Relaxed structures from a DFT study of Si on O's site in HfO2 (Pca21)

They can include metastable forms and reference structures, such as a clean host or a free molecule. Learned potentials proposed many of the starting structures, and made any amorphous part.

A periodic cell (Hf32O63Si, charge +1, net moment 1 μB), relaxed in HSE06:
96
Lattice="10.4923 0 0 5.2462 -10.0601 0 5.2462 0 -10.1175" pbc="T T T"
Hf 13.287 -6.218 -10.108
O 14.537 -9.881 -8.86
O 9.221 -4.812 -8.875
O 6.65 -0.182 -8.918
O 11.902 -0.212 -8.866
O 19.831 -9.683 -8.825
O 17.151 -5.261 -8.843
O 11.912 -5.194 -8.821
O 14.52 -4.839 -8.844
O 16.448 -7.876 -8.304
O 13.733 -7.228 -8.294
O 5.928 -2.864 -8.296
O 11.192 -2.884 -8.292
O 8.561 -2.157 -8.287
O 13.836 -2.089 -8.33
O 8.771 -7.315 -8.168
Si 10.32 -8.29 -8.047
Hf 12.953 -8.965 -7.553
Hf 15.542 -6.194 -7.572
Hf 7.647 -3.831 -7.589
Hf 12.998 -3.792 -7.577
Hf 10.305 -1.197 -7.585
Hf 5.114 -1.138 -7.566
Hf 18.048 -8.934 -7.524
Hf 10.361 -5.848 -7.48
O 9.024 -9.915 -6.312
O 14.331 -9.872 -6.332
O 6.456 -5.234 -6.331
O 11.773 -5.133 -6.256
O 14.336 -4.836 -6.323
O 9.07 -4.742 -6.292
O 6.556 -0.342 -6.284
O 11.659 -0.172 -6.331
O 12.464 -7.916 -5.766
O 15.044 -7.188 -5.772
O 12.412 -2.818 -5.791
O 4.551 -2.185 -5.799
O 7.159 -7.894 -5.738
O 7.181 -2.908 -5.746
O 9.81 -2.143 -5.745
O 9.829 -7.041 -5.627
Hf 10.678 -8.849 -5.18
Hf 5.427 -3.855 -5.054
Hf 15.88 -8.883 -5.029
Hf 8.05 -6.193 -5.039
Hf 13.298 -6.203 -5.038
Hf 10.678 -3.806 -4.988
Hf 8.041 -1.2 -5.038
Hf 13.298 -1.186 -5.035
O 14.508 -9.879 -3.799
O 9.299 -9.848 -3.828
O 6.647 -5.234 -3.78
O 11.914 -5.208 -3.767
O 9.274 -4.814 -3.77
O 14.526 -4.834 -3.794
O 6.648 -0.18 -3.802
O 11.895 -0.19 -3.84
O 11.207 -7.88 -3.263
O 13.837 -7.202 -3.264
O 5.937 -7.94 -3.19
O 8.558 -7.17 -3.218
O 5.966 -2.863 -3.242
O 11.232 -2.86 -3.223
O 3.349 -2.16 -3.24
O 8.587 -2.191 -3.224
Hf 7.765 -8.912 -2.599
Hf 12.917 -8.875 -2.557
Hf 10.318 -1.194 -2.561
Hf 5.105 -1.15 -2.561
Hf 5.085 -6.197 -2.544
Hf 10.326 -6.213 -2.537
Hf 7.705 -3.88 -2.525
Hf 12.976 -3.855 -2.511
O 1.323 -0.295 -1.364
O 9.127 -9.853 -1.283
O 14.335 -9.906 -1.303
O 11.738 -5.245 -1.256
O 3.858 -4.846 -1.269
O 6.481 -0.192 -1.273
O 6.468 -5.225 -1.243
O 9.098 -4.835 -1.246
O 7.194 -7.901 -0.777
O 4.508 -7.2 -0.778
O 12.426 -7.899 -0.701
O 9.799 -7.188 -0.696
O 1.95 -2.904 -0.677
O 7.175 -2.858 -0.709
O 4.564 -2.165 -0.728
O 9.814 -2.158 -0.71
Hf 5.475 -8.903 -0.327
Hf 10.665 -8.894 -0.015
Hf 13.283 -6.188 -0.033
Hf 10.673 -3.865 -0.002
Hf 5.422 -3.844 -0.011
Hf 2.821 -1.178 -0.02
Hf 8.037 -1.195 -0.034

A periodic cell (Hf32O63Si), relaxed in HSE06:
96
Lattice="10.4923 0 0 5.2462 -10.0601 0 5.2462 0 -10.1175" pbc="T T T"
Hf 13.268 -6.226 -10.101
Hf 18.499 -6.189 -10.115
O 14.594 -9.93 -8.868
O 17.067 -5.204 -8.88
O 9.201 -4.728 -8.887
O 6.698 -0.309 -8.946
O 12.007 -0.132 -8.874
O 11.853 -5.219 -8.835
O 14.47 -4.832 -8.847
O 19.943 -9.49 -8.736
O 11.236 -2.84 -8.352
O 16.382 -7.905 -8.278
O 13.729 -7.25 -8.299
O 5.92 -2.862 -8.281
O 8.588 -2.159 -8.267
O 13.853 -2.064 -8.33
O 8.383 -6.995 -8.23
Si 10.59 -8.349 -7.914
Hf 13.033 -9.049 -7.59
Hf 15.529 -6.199 -7.583
Hf 7.633 -3.825 -7.596
Hf 12.965 -3.813 -7.598
Hf 10.367 -1.195 -7.567
Hf 5.148 -1.119 -7.557
Hf 18.155 -8.798 -7.545
Hf 10.224 -5.936 -7.522
O 9.065 -9.906 -6.313
O 14.396 -9.903 -6.294
O 6.433 -5.235 -6.34
O 11.719 -5.168 -6.316
O 9.042 -4.753 -6.289
O 14.31 -4.846 -6.332
O 6.616 -0.404 -6.27
O 11.718 -0.156 -6.348
O 12.491 -7.943 -5.774
O 15.054 -7.19 -5.766
O 12.41 -2.833 -5.812
O 4.557 -2.183 -5.794
O 9.829 -2.17 -5.753
O 7.182 -7.893 -5.712
O 7.194 -2.936 -5.716
O 9.822 -7.014 -5.52
Hf 10.702 -8.844 -5.175
Hf 13.282 -6.221 -5.065
Hf 5.415 -3.86 -5.06
Hf 13.299 -1.176 -5.069
Hf 15.904 -8.896 -5.042
Hf 8.032 -6.18 -5.022
Hf 10.676 -3.853 -5.017
Hf 8.067 -1.221 -5.025
O 14.524 -9.882 -3.772
O 9.293 -9.844 -3.833
O 6.623 -5.236 -3.781
O 11.908 -5.218 -3.796
O 9.26 -4.801 -3.763
O 14.512 -4.842 -3.803
O 6.655 -0.178 -3.801
O 11.9 -0.2 -3.846
O 13.825 -7.208 -3.268
O 3.337 -2.161 -3.254
O 5.935 -7.941 -3.194
O 11.21 -7.889 -3.248
O 8.531 -7.151 -3.174
O 5.959 -2.865 -3.248
O 11.222 -2.866 -3.243
O 8.579 -2.186 -3.196
Hf 7.758 -8.917 -2.599
Hf 5.097 -1.149 -2.575
Hf 12.928 -8.885 -2.543
Hf 5.062 -6.21 -2.543
Hf 10.314 -6.222 -2.54
Hf 7.695 -3.89 -2.533
Hf 12.965 -3.865 -2.527
Hf 10.327 -1.202 -2.545
O 1.306 -0.263 -1.368
O 9.124 -9.858 -1.285
O 6.462 -5.238 -1.258
O 11.707 -5.226 -1.283
O 3.851 -4.849 -1.278
O 6.473 -0.208 -1.275
O 14.331 -9.901 -1.246
O 9.079 -4.84 -1.242
O 7.2 -7.907 -0.773
O 4.511 -7.207 -0.758
O 4.578 -2.186 -0.757
O 12.412 -7.891 -0.717
O 9.8 -7.184 -0.685
O 1.937 -2.902 -0.699
O 7.179 -2.879 -0.722
O 9.815 -2.15 -0.705
Hf 5.494 -8.893 -0.269
Hf 10.686 -8.888 -0.007
Hf 5.411 -3.87 -0.028
Hf 10.651 -3.872 -0.005
Hf 2.846 -1.214 -0.034
Hf 8.016 -1.229 -0.037

A periodic cell (Hf32O63Si, charge -1, net moment 1 μB), relaxed in HSE06:
96
Lattice="10.4923 0 0 5.2462 -10.0601 0 5.2462 0 -10.1175" pbc="T T T"
Hf 13.26 -6.245 -10.09
Hf 18.511 -6.198 -10.11
Hf 15.885 -3.866 -10.115
O 14.569 -9.918 -8.883
O 19.717 -9.853 -8.947
O 17.079 -5.206 -8.87
O 9.181 -4.704 -8.898
O 6.699 -0.297 -8.939
O 11.909 -0.19 -8.87
O 11.873 -5.197 -8.835
O 14.488 -4.855 -8.843
O 16.411 -7.918 -8.293
O 13.783 -7.248 -8.292
O 11.2 -2.882 -8.305
O 5.914 -2.844 -8.291
O 8.579 -2.14 -8.259
O 13.833 -2.147 -8.321
O 8.42 -7.031 -8.246
Si 10.761 -8.153 -7.897
Hf 13.068 -9.037 -7.578
Hf 18.204 -8.846 -7.603
Hf 15.556 -6.209 -7.586
Hf 7.618 -3.805 -7.596
Hf 12.981 -3.823 -7.584
Hf 10.371 -1.191 -7.586
Hf 5.115 -1.062 -7.61
Hf 10.248 -5.836 -7.514
O 11.748 -0.173 -6.356
O 9.067 -9.907 -6.333
O 14.43 -9.904 -6.309
O 6.439 -5.224 -6.333
O 11.729 -5.163 -6.282
O 14.326 -4.85 -6.326
O 9.022 -4.727 -6.261
O 6.612 -0.382 -6.304
O 7.208 -7.899 -5.755
O 15.074 -7.188 -5.764
O 12.42 -2.843 -5.78
O 4.557 -2.17 -5.792
O 12.558 -7.993 -5.654
O 7.183 -2.915 -5.719
O 9.834 -2.16 -5.742
O 9.825 -7.002 -5.493
Hf 10.706 -8.826 -5.192
Hf 15.935 -8.896 -5.069
Hf 5.414 -3.845 -5.059
Hf 13.308 -1.175 -5.073
Hf 8.028 -6.188 -5.02
Hf 13.295 -6.22 -5.047
Hf 10.676 -3.836 -4.994
Hf 8.064 -1.203 -5.045
O 14.522 -9.868 -3.814
O 9.284 -9.834 -3.841
O 6.633 -5.22 -3.775
O 11.913 -5.22 -3.778
O 14.521 -4.839 -3.798
O 6.643 -0.189 -3.814
O 11.898 -0.199 -3.842
O 9.266 -4.799 -3.746
O 5.944 -7.922 -3.235
O 11.191 -7.895 -3.228
O 13.825 -7.187 -3.238
O 8.516 -7.15 -3.157
O 5.95 -2.862 -3.233
O 11.221 -2.865 -3.225
O 3.334 -2.158 -3.242
O 8.574 -2.182 -3.221
Hf 7.731 -8.911 -2.578
Hf 12.922 -8.881 -2.573
Hf 10.316 -1.181 -2.561
Hf 5.091 -1.139 -2.579
Hf 5.072 -6.212 -2.535
Hf 10.306 -6.22 -2.534
Hf 7.696 -3.873 -2.513
Hf 12.965 -3.865 -2.515
O 1.285 -0.27 -1.353
O 9.114 -9.859 -1.292
O 14.324 -9.9 -1.333
O 6.46 -5.245 -1.25
O 11.699 -5.228 -1.27
O 3.856 -4.849 -1.276
O 6.474 -0.199 -1.285
O 9.069 -4.851 -1.231
O 4.508 -7.215 -0.758
O 7.164 -7.925 -0.748
O 12.417 -7.902 -0.712
O 9.787 -7.194 -0.688
O 1.939 -2.908 -0.688
O 7.177 -2.882 -0.705
O 4.574 -2.171 -0.745
O 9.806 -2.16 -0.731
Hf 5.426 -8.926 -0.198
Hf 10.68 -8.893 -0.015
Hf 5.425 -3.85 -0.029
Hf 2.827 -1.204 -0.037
Hf 8.042 -1.172 -0.019

A periodic cell (Hf32O63Si, charge -2), relaxed in HSE06:
96
Lattice="10.4923 0 0 5.2462 -10.0601 0 5.2462 0 -10.1175" pbc="T T T"
Hf 15.942 -8.885 -10.114
Hf 13.258 -6.247 -10.094
Hf 18.496 -6.176 -10.111
Hf 15.871 -3.848 -10.115
O 19.694 -9.996 -9.023
O 14.569 -9.898 -8.884
O 17.062 -5.164 -8.888
O 14.49 -4.86 -8.853
O 9.192 -4.688 -8.906
O 6.718 -0.266 -8.931
O 11.921 -0.181 -8.872
O 11.87 -5.204 -8.846
O 16.441 -7.909 -8.298
O 13.807 -7.23 -8.286
O 11.203 -2.872 -8.312
O 5.932 -2.822 -8.302
O 13.832 -2.196 -8.333
O 8.586 -2.132 -8.262
O 8.332 -6.906 -8.238
Si 10.68 -8.235 -7.83
Hf 13.043 -8.974 -7.556
Hf 18.334 -8.804 -7.613
Hf 15.579 -6.211 -7.601
Hf 7.636 -3.802 -7.606
Hf 12.978 -3.84 -7.594
Hf 10.386 -1.163 -7.6
Hf 5.11 -1.048 -7.615
Hf 10.255 -5.889 -7.531
O 11.768 -0.179 -6.358
O 9.056 -9.964 -6.305
O 14.441 -9.893 -6.321
O 6.455 -5.225 -6.34
O 11.737 -5.193 -6.288
O 14.339 -4.854 -6.333
O 9.045 -4.737 -6.275
O 6.616 -0.388 -6.299
O 7.25 -7.904 -5.757
O 15.093 -7.185 -5.768
O 12.422 -2.867 -5.78
O 4.556 -2.187 -5.78
O 7.196 -2.922 -5.72
O 9.843 -2.159 -5.75
O 12.594 -8.024 -5.564
O 9.855 -6.986 -5.431
Hf 10.709 -8.834 -5.177
Hf 15.956 -8.901 -5.095
Hf 5.42 -3.849 -5.067
Hf 8.075 -1.196 -5.063
Hf 13.293 -1.194 -5.069
Hf 8.039 -6.183 -5.024
Hf 13.306 -6.218 -5.046
Hf 10.675 -3.85 -5.018
O 14.528 -9.861 -3.833
O 9.274 -9.833 -3.833
O 6.635 -5.223 -3.78
O 11.911 -5.224 -3.781
O 14.522 -4.841 -3.803
O 6.64 -0.201 -3.813
O 11.895 -0.196 -3.836
O 9.263 -4.79 -3.748
O 5.941 -7.916 -3.249
O 11.178 -7.909 -3.194
O 13.821 -7.172 -3.214
O 5.941 -2.866 -3.232
O 11.215 -2.86 -3.244
O 3.329 -2.159 -3.23
O 8.564 -2.174 -3.229
O 8.5 -7.144 -3.14
Hf 7.714 -8.908 -2.561
Hf 12.922 -8.88 -2.586
Hf 10.311 -1.17 -2.565
Hf 5.083 -1.136 -2.579
Hf 5.072 -6.217 -2.53
Hf 10.297 -6.222 -2.539
Hf 7.691 -3.871 -2.521
Hf 12.951 -3.861 -2.518
O 14.312 -9.894 -1.354
O 9.108 -9.857 -1.291
O 6.454 -5.256 -1.256
O 11.683 -5.214 -1.277
O 3.851 -4.836 -1.285
O 1.268 -0.265 -1.34
O 6.468 -0.197 -1.288
O 9.059 -4.859 -1.239
O 9.787 -2.17 -0.767
O 7.153 -7.93 -0.732
O 12.43 -7.898 -0.71
O 4.511 -7.2 -0.731
O 9.789 -7.193 -0.682
O 1.936 -2.896 -0.696
O 7.17 -2.914 -0.718
O 4.579 -2.162 -0.739
Hf 5.393 -8.928 -0.147
Hf 5.419 -3.85 -0.029
Hf 2.825 -1.189 -0.028
Hf 8.014 -1.186 -0.041

A periodic cell (Hf32O63Si, charge +6), relaxed in DD-RSH-CAM:
96
Lattice="10.4923 0 0 5.2462 -10.0601 0 5.2462 0 -10.1175" pbc="T T T"
Hf 10.668 -3.888 -10.091
Hf 13.302 -1.268 -10.062
O 14.553 -4.802 -8.857
O 14.389 -9.899 -8.817
O 17.212 -5.276 -8.813
O 11.914 -5.228 -8.842
O 9.276 -5.023 -8.85
O 11.847 -0.226 -8.831
O 4.867 -0.024 -8.76
O 16.371 -7.801 -8.452
O 8.616 -2.285 -8.463
O 8.847 -7.92 -8.379
O 13.827 -7.113 -8.372
O 6.071 -2.889 -8.449
O 11.297 -7.967 -8.299
O 11.194 -2.887 -8.313
O 13.883 -2.182 -8.271
Hf 10.447 -6.099 -7.588
Hf 15.551 -6.128 -7.608
Hf 7.729 -3.901 -7.586
Hf 12.938 -3.836 -7.563
Si 10.038 -8.886 -7.488
Hf 17.737 -8.875 -7.464
Hf 10.209 -1.259 -7.546
Hf 5.162 -1.546 -7.341
Hf 13.211 -8.604 -7.219
O 8.874 -9.933 -6.643
O 11.305 -9.783 -6.634
O 11.703 -5.201 -6.3
O 6.447 -5.128 -6.29
O 9.074 -5.064 -6.333
O 14.343 -4.872 -6.295
O 9.857 -7.632 -6.24
O 11.48 -0.159 -6.197
O 8.9 -0.008 -6.188
O 14.815 -7.466 -6.065
O 6.899 -2.566 -6.063
O 9.609 -2.407 -5.88
O 17.458 -7.782 -5.786
O 12.329 -2.824 -5.813
O 4.395 -2.23 -5.651
O 12.346 -7.769 -5.605
Hf 7.973 -6.205 -5.016
Hf 13.336 -6.157 -4.973
Hf 5.413 -3.871 -5
Hf 10.681 -3.875 -4.998
Hf 13.194 -1.188 -5.014
Hf 8.076 -1.355 -4.867
Hf 15.8 -8.852 -4.843
Hf 10.67 -8.697 -4.693
O 9.315 -9.978 -3.881
O 6.704 -0.12 -3.884
O 6.703 -5.215 -3.775
O 11.945 -5.228 -3.765
O 9.278 -4.915 -3.787
O 14.585 -4.864 -3.757
O 11.955 -0.152 -3.677
O 14.594 -9.999 -3.641
O 8.915 -7.439 -3.61
O 14.055 -7.347 -3.403
O 6.148 -2.787 -3.384
O 11.266 -2.851 -3.296
O 6.127 -7.819 -3.243
O 8.722 -2.279 -3.209
O 3.373 -2.194 -3.249
O 11.394 -7.834 -3.07
Hf 5.146 -1.206 -2.594
Hf 7.811 -8.881 -2.518
Hf 5.128 -6.189 -2.492
Hf 10.369 -6.174 -2.477
Hf 7.751 -3.887 -2.461
Hf 12.998 -3.845 -2.517
Hf 13.064 -8.933 -2.441
Hf 10.439 -1.248 -2.387
O 9.188 -9.914 -1.318
O 9.138 -4.881 -1.268
O 6.536 -0.24 -1.308
O 11.761 -5.261 -1.238
O 6.485 -5.193 -1.246
O 3.847 -4.864 -1.25
O 14.394 -9.895 -1.11
O 1.332 -0.203 -1.083
O 7.158 -7.831 -0.806
O 9.724 -7.277 -0.837
O 4.489 -7.202 -0.808
O 12.388 -2.848 -0.81
O 4.578 -2.234 -0.83
O 12.425 -7.934 -0.697
O 7.166 -2.873 -0.698
O 9.758 -2.246 -0.717
Hf 10.666 -8.929 -0.062
Hf 5.447 -8.794 -0.142
Hf 13.252 -6.224 -0.057
Hf 2.968 -1.286 -0.102
Hf 8.076 -6.197 -0.006
Hf 10.7 -3.88 -0.017

A periodic cell (Hf32O63Si, charge +5, net moment 1 μB), relaxed in DD-RSH-CAM:
96
Lattice="10.4923 0 0 5.2462 -10.0601 0 5.2462 0 -10.1175" pbc="T T T"
Hf 10.533 -9.125 -10.112
Hf 15.924 -8.956 -10.075
Hf 15.958 -3.779 -10.059
Hf 10.528 -3.688 -10.061
Hf 8.015 -1.163 -10.11
Hf 13.236 -1.245 -10.094
Hf 13.715 -6.248 -10.023
Si 11.04 -6.465 -9.857
O 9.767 -5.518 -9.07
O 14.53 -9.999 -8.813
O 19.694 -9.915 -8.797
O 12.128 -5.486 -8.838
O 17.414 -5.118 -8.757
O 14.76 -4.952 -8.778
O 11.867 -0.262 -8.808
O 6.624 -0.118 -8.831
O 10.965 -7.699 -8.586
O 8.717 -2.433 -8.509
O 16.628 -7.809 -8.416
O 14.041 -7.375 -8.322
O 11.209 -2.975 -8.296
O 5.998 -2.769 -8.296
O 13.845 -2.259 -8.344
Hf 12.98 -8.92 -7.568
Hf 10.321 -1.25 -7.557
Hf 18.102 -8.977 -7.515
Hf 12.972 -3.879 -7.544
Hf 5.019 -1.191 -7.504
Hf 15.664 -6.295 -7.411
Hf 7.637 -3.737 -7.4
Hf 10.422 -6.34 -7.153
O 9.042 -4.932 -6.408
O 9.024 -9.885 -6.271
O 14.263 -9.878 -6.308
O 14.272 -4.891 -6.288
O 11.629 -0.158 -6.299
O 6.432 -0.139 -6.303
O 6.393 -5.147 -6.191
O 11.685 -5.104 -6.245
O 12.108 -7.662 -6.107
O 17.492 -7.796 -5.862
O 12.331 -2.786 -5.852
O 9.631 -2.225 -5.857
O 4.463 -2.176 -5.775
O 14.892 -7.255 -5.735
O 7.049 -2.787 -5.71
O 9.602 -7.273 -5.608
Hf 10.603 -8.939 -4.995
Hf 15.858 -8.887 -4.989
Hf 7.921 -6.185 -4.976
Hf 13.213 -6.191 -5.023
Hf 5.323 -3.803 -4.958
Hf 10.613 -3.78 -5.015
Hf 13.215 -1.186 -5.011
Hf 7.985 -1.136 -5.004
O 14.481 -9.89 -3.766
O 11.844 -5.185 -3.76
O 9.213 -4.817 -3.829
O 14.44 -4.843 -3.783
O 6.592 -0.173 -3.775
O 11.871 -0.142 -3.772
O 9.21 -9.836 -3.747
O 6.585 -5.194 -3.648
O 11.238 -7.841 -3.341
O 11.188 -2.799 -3.306
O 3.32 -2.186 -3.286
O 5.943 -7.857 -3.234
O 8.523 -7.16 -3.182
O 13.802 -7.222 -3.249
O 5.93 -2.836 -3.199
O 8.562 -2.181 -3.243
Hf 4.997 -6.182 -2.589
Hf 10.314 -6.178 -2.583
Hf 7.691 -8.866 -2.527
Hf 12.9 -8.891 -2.502
Hf 7.696 -3.806 -2.496
Hf 12.9 -3.834 -2.507
Hf 5.025 -1.151 -2.526
Hf 10.3 -1.176 -2.513
O 9.079 -4.827 -1.254
O 1.207 -0.132 -1.265
O 14.284 -9.916 -1.242
O 9.018 -9.83 -1.215
O 11.642 -5.219 -1.202
O 3.711 -4.852 -1.237
O 6.425 -0.21 -1.24
O 6.174 -5.338 -1.012
O 9.871 -7.31 -0.835
O 12.342 -2.791 -0.78
O 4.458 -2.131 -0.797
O 12.439 -7.926 -0.733
O 4.572 -7.25 -0.678
O 7.067 -2.927 -0.691
O 9.744 -2.172 -0.718
O 6.991 -7.613 -0.474
Hf 13.164 -6.191 -0.027

A periodic cell (Hf32O63Si, charge +4), relaxed in DD-RSH-CAM:
96
Lattice="10.4923 0 0 5.2462 -10.0601 0 5.2462 0 -10.1175" pbc="T T T"
O 14.555 -9.91 -8.852
O 19.777 -9.842 -8.858
O 14.525 -4.921 -8.857
O 9.151 -4.76 -8.885
O 11.891 -0.227 -8.861
O 6.611 -0.075 -8.882
O 11.986 -5.397 -8.753
O 17.122 -5.215 -8.841
O 8.475 -7.275 -8.4
O 16.357 -7.913 -8.315
O 11.197 -2.971 -8.304
O 5.932 -2.819 -8.347
O 13.826 -2.155 -8.346
O 8.533 -2.097 -8.275
O 13.592 -7.2 -8.193
Hf 13.098 -9.204 -7.564
Hf 18.119 -8.957 -7.566
Hf 9.807 -6.149 -7.554
Hf 7.612 -3.774 -7.584
Hf 13.02 -3.799 -7.585
Hf 10.367 -1.268 -7.566
Hf 5.044 -1.154 -7.585
Si 12.167 -6.71 -7.492
Hf 15.634 -6.185 -7.526
O 11.783 -5.418 -6.42
O 14.372 -9.976 -6.281
O 9.06 -9.897 -6.333
O 6.431 -5.191 -6.294
O 14.321 -4.879 -6.31
O 8.996 -4.82 -6.269
O 11.702 -0.223 -6.317
O 6.476 -0.142 -6.344
O 12.469 -7.736 -6.084
O 7.128 -7.886 -5.805
O 9.676 -7.232 -5.792
O 15.041 -7.233 -5.761
O 12.395 -2.924 -5.816
O 7.113 -2.829 -5.788
O 4.501 -2.194 -5.829
O 9.785 -2.235 -5.776
Hf 10.605 -8.901 -5.067
Hf 13.272 -1.207 -5.051
Hf 15.934 -8.898 -5.013
Hf 10.665 -3.872 -5.021
Hf 5.405 -3.826 -5.023
Hf 8.05 -1.238 -4.99
Hf 7.968 -6.234 -4.944
Hf 13.401 -6.198 -4.906
O 9.286 -9.872 -3.813
O 14.527 -9.896 -3.785
O 11.936 -5.192 -3.815
O 9.306 -4.886 -3.79
O 14.565 -4.864 -3.765
O 6.644 -0.171 -3.829
O 11.923 -0.187 -3.792
O 6.655 -5.198 -3.736
O 11.278 -7.83 -3.414
O 11.214 -2.857 -3.296
O 5.979 -2.835 -3.255
O 3.354 -2.185 -3.279
O 5.989 -7.885 -3.237
O 8.591 -7.216 -3.202
O 13.881 -7.233 -3.213
O 8.595 -2.194 -3.246
Hf 7.706 -8.905 -2.502
Hf 12.936 -8.914 -2.546
Hf 5.111 -6.219 -2.466
Hf 10.353 -6.221 -2.544
Hf 7.702 -3.841 -2.501
Hf 12.957 -3.837 -2.52
Hf 5.082 -1.174 -2.538
Hf 10.34 -1.197 -2.541
O 9.087 -9.901 -1.261
O 14.343 -9.868 -1.282
O 11.698 -5.21 -1.282
O 3.837 -4.858 -1.278
O 9.107 -4.837 -1.291
O 1.214 -0.209 -1.284
O 6.478 -0.198 -1.29
O 6.483 -5.215 -1.207
O 12.353 -7.876 -0.799
O 7.114 -7.899 -0.673
O 4.525 -7.19 -0.663
O 9.759 -7.231 -0.726
O 1.897 -2.862 -0.739
O 7.138 -2.869 -0.703
O 4.512 -2.196 -0.728
O 9.769 -2.176 -0.745
Hf 5.347 -8.953 -0.119
Hf 8.069 -6.191 -0.124
Hf 13.205 -6.183 -0.077
Hf 10.675 -8.91 -0.013
Hf 10.64 -3.863 -0.003
Hf 5.382 -3.839 -0.009
Hf 2.781 -1.195 -0.022
Hf 8.039 -1.182 -0.027

A periodic cell (Hf32O63Si, charge +3, net moment 1 μB), relaxed in DD-RSH-CAM:
96
Lattice="10.4923 0 0 5.2462 -10.0601 0 5.2462 0 -10.1175" pbc="T T T"
Hf 13.284 -6.209 -10.113
Hf 10.648 -3.862 -10.113
O 14.553 -9.906 -8.852
O 19.976 -9.78 -8.871
O 17.162 -5.277 -8.86
O 9.252 -4.944 -8.852
O 14.507 -4.829 -8.853
O 6.695 -0.085 -8.88
O 11.888 -5.235 -8.811
O 11.893 -0.198 -8.847
O 5.973 -2.918 -8.353
O 16.369 -7.839 -8.324
O 13.714 -7.207 -8.291
O 11.206 -2.886 -8.313
O 8.581 -2.212 -8.338
O 13.857 -2.093 -8.291
O 8.776 -7.449 -8.049
Si 9.991 -8.6 -7.79
Hf 15.514 -6.148 -7.555
Hf 7.695 -3.892 -7.599
Hf 12.968 -3.811 -7.58
Hf 5.194 -1.318 -7.567
Hf 10.287 -1.238 -7.575
Hf 13.007 -8.942 -7.521
Hf 17.821 -8.879 -7.473
Hf 10.388 -6.003 -7.464
O 9.189 -9.589 -6.525
O 14.332 -9.894 -6.307
O 6.468 -5.216 -6.336
O 11.759 -5.137 -6.285
O 9.116 -4.808 -6.344
O 14.343 -4.802 -6.315
O 6.516 -0.251 -6.298
O 11.653 -0.184 -6.286
O 12.464 -7.871 -5.767
O 15.027 -7.186 -5.779
O 7.134 -2.862 -5.832
O 12.405 -2.813 -5.788
O 9.765 -2.182 -5.774
O 4.534 -2.107 -5.8
O 7.091 -7.878 -5.702
O 9.853 -7.052 -5.617
Hf 10.752 -8.817 -5.038
Hf 8.05 -6.193 -5.023
Hf 13.311 -6.181 -5.015
Hf 5.431 -3.85 -5.044
Hf 10.671 -3.82 -4.998
Hf 8.022 -1.205 -5.03
Hf 13.275 -1.184 -5.02
Hf 15.835 -8.865 -4.948
O 9.29 -9.87 -3.887
O 14.507 -9.907 -3.764
O 6.645 -5.21 -3.79
O 11.91 -5.197 -3.78
O 9.261 -4.825 -3.793
O 14.535 -4.835 -3.788
O 6.666 -0.156 -3.784
O 11.903 -0.177 -3.817
O 13.851 -7.212 -3.259
O 5.979 -2.836 -3.281
O 3.338 -2.16 -3.288
O 5.935 -7.931 -3.158
O 11.23 -7.879 -3.214
O 8.57 -7.19 -3.243
O 11.228 -2.857 -3.244
O 8.587 -2.201 -3.244
Hf 7.752 -8.906 -2.579
Hf 5.102 -1.16 -2.556
Hf 12.955 -8.884 -2.5
Hf 5.085 -6.191 -2.52
Hf 10.313 -6.206 -2.537
Hf 7.703 -3.87 -2.518
Hf 12.969 -3.842 -2.525
Hf 10.315 -1.217 -2.526
O 9.118 -9.871 -1.302
O 14.339 -9.917 -1.263
O 11.741 -5.248 -1.277
O 3.844 -4.843 -1.27
O 9.1 -4.85 -1.267
O 1.297 -0.268 -1.336
O 6.475 -0.201 -1.267
O 6.46 -5.21 -1.244
O 7.182 -7.89 -0.755
O 4.538 -2.188 -0.758
O 12.419 -7.913 -0.668
O 4.503 -7.205 -0.745
O 9.781 -7.199 -0.719
O 1.918 -2.885 -0.717
O 7.154 -2.864 -0.704
O 9.78 -2.188 -0.708
Hf 5.478 -8.904 -0.285
Hf 13.259 -6.174 -0.079
Hf 10.638 -8.904 -0.038
Hf 10.666 -3.891 -0.039
Hf 2.817 -1.182 -0.017
Hf 8.02 -1.218 -0.007
